TiTaSi (Ima2)

TiTaSi was derived from HfTaSi (Ima2; itself made from Ta2Si by substitution) by replacing Hf by Ti.

Method
The geometry is from r2SCAN (VASP, 450 eV cutoff) under symmetry constraints. Values from the machine-learned potential MACE-MPA-0 follow a separate relaxation.

Computing times, on virtual CPUs of a shared server
Method | k-points | One run
r2SCAN (VASP) | 9×9×9 | 4.9 min on 1 CPU
MACE-MPA-0 | n/a | under 1 s on 1 CPU
One run is the wall time to compute the 6-atom cell from scratch, at fixed geometry with those k-points, plus any analysis of its bands, orbitals and charges, which differs between methods.

The density of states is a broadened average over interpolated bands, and can be 20% or more from the value at the Fermi level itself.

Structure
The crystal is orthorhombic (Ima2). Its primitive cell in JSON:
{"lattice_angstrom": [[-2.4964, 3.0718, 3.0665], [2.4964, -3.0718, 3.0665], [2.4964, 3.0718, -3.0665]], "species": ["Si", "Si", "Ti", "Ti", "Ta", "Ta"], "fractional": [[0.2529, 0.2529, 0.0], [0.2529, 0.7529, 0.5], [0.4285, 0.8401, 0.0884], [0.7517, 0.3401, 0.9116], [0.7512, 0.657, 0.5942], [0.0629, 0.157, 0.4058]]}

Stability
At 0 K, MACE-MPA-0 finds no imaginary vibration in a supercell of 48 atoms.

Properties
Property | r2SCAN | MACE-MPA-0
Formation energy (eV/atom) | −0.685 | −0.622
Volume per atom (Å³) | 15.68 | 15.84
Bulk modulus (GPa) | n/a | 177
Density of states at E_F (states/eV per atom) | 0.56 | n/a

It has no band gap in r2SCAN, and the states at the Fermi level are mainly Ti d and Ta d.